Relaxed structures: HgGeSb2

In HgGeSb2, one Sb atom in 14 (next to 3 Ge and 1 Hg) was replaced by Si, S or Sn. All runs used one cell of 28 atoms, in which the atoms and the lattice relaxed.

Si substituting for Sb (next to 3 Ge and 1 Hg) in HgGeSb2 (R3m), 1 in 14, relaxed in PBEsol:
{"group": "R3", "cell": {"a": 11.665, "c": 21.913}, "sites": [["Ge", "3a", 0, 0, 0.282], ["Ge", "9b", 0.0486, 0.2345, 0.9504], ["Ge", "9b", 0.1552, 0.7092, 0.2815], ["Hg", "3a", 0, 0, 0.7634], ["Hg", "9b", 0.0463, 0.2405, 0.4544], ["Hg", "9b", 0.1465, 0.7265, 0.7935], ["Sb", "3a", 0, 0, 0.1619], ["Sb", "9b", 0.0376, 0.2183, 0.8307], ["Sb", "9b", 0.0518, 0.2449, 0.3266], ["Sb", "9b", 0.1411, 0.7194, 0.6644], ["Sb", "9b", 0.1418, 0.7137, 0.1621], ["Si", "3a", 0, 0, 0.6519]]}

S substituting for Sb (next to 3 Ge and 1 Hg) in HgGeSb2 (R3m), 1 in 14, relaxed in PBEsol:
28
Lattice="7.1932 6.4145 -1.2562 -7.1646 4.3083 5.3497 7.2633 -2.1151 6.7903" pbc="T T T"
Hg 3.506 6.309 1.319
Hg 3.444 2.355 1.436
Sb 6.306 6.583 1.402
Sb 9.946 4.257 2.716
Ge 7.334 4.399 2.707
S -0.972 4.316 3.602
Sb 2.688 6.351 3.933
Sb 2.688 2.333 4.047
Ge 0.039 10.713 4.087
Ge 0.057 2.329 4.251
Ge 0.075 6.284 4.264
Sb 6.378 0.025 5.284
Hg 3.558 0.073 5.287
Sb 6.496 4.282 5.313
Hg 3.492 8.465 5.443
Sb -4.522 4.37 5.494
Hg 3.753 4.402 5.521
Sb 9.742 2.178 6.582
Sb 10.105 6.456 6.694
Sb -0.859 2.111 6.823
Ge 7.468 6.367 6.805
Sb -0.894 6.508 6.828
Ge 7.104 2.128 6.878
Ge 0.182 4.298 8.084
Sb 2.816 4.292 8.056
Sb 6.525 6.332 9.48
Hg 3.769 6.431 9.481
Hg 3.227 2.12 9.667

Sn substituting for Sb (next to 3 Ge and 1 Hg) in HgGeSb2 (R3m), 1 in 14, relaxed in PBEsol:
{"group": "R3", "cell": {"a": 11.829, "c": 21.814}, "sites": [["Ge", "3a", 0, 0, 0.5668], ["Ge", "9b", 0.0471, 0.2398, 0.2336], ["Ge", "9b", 0.1447, 0.7136, 0.5677], ["Hg", "3a", 0, 0, 0.0753], ["Hg", "9b", 0.0459, 0.2342, 0.743], ["Hg", "9b", 0.1456, 0.7178, 0.0739], ["Sb", "3a", 0, 0, 0.4463], ["Sb", "9b", 0.0453, 0.2372, 0.1133], ["Sb", "9b", 0.0501, 0.2379, 0.6135], ["Sb", "9b", 0.1392, 0.7144, 0.4473], ["Sb", "9b", 0.142, 0.7135, 0.9453], ["Sn", "3a", 0, 0, 0.9492]]}
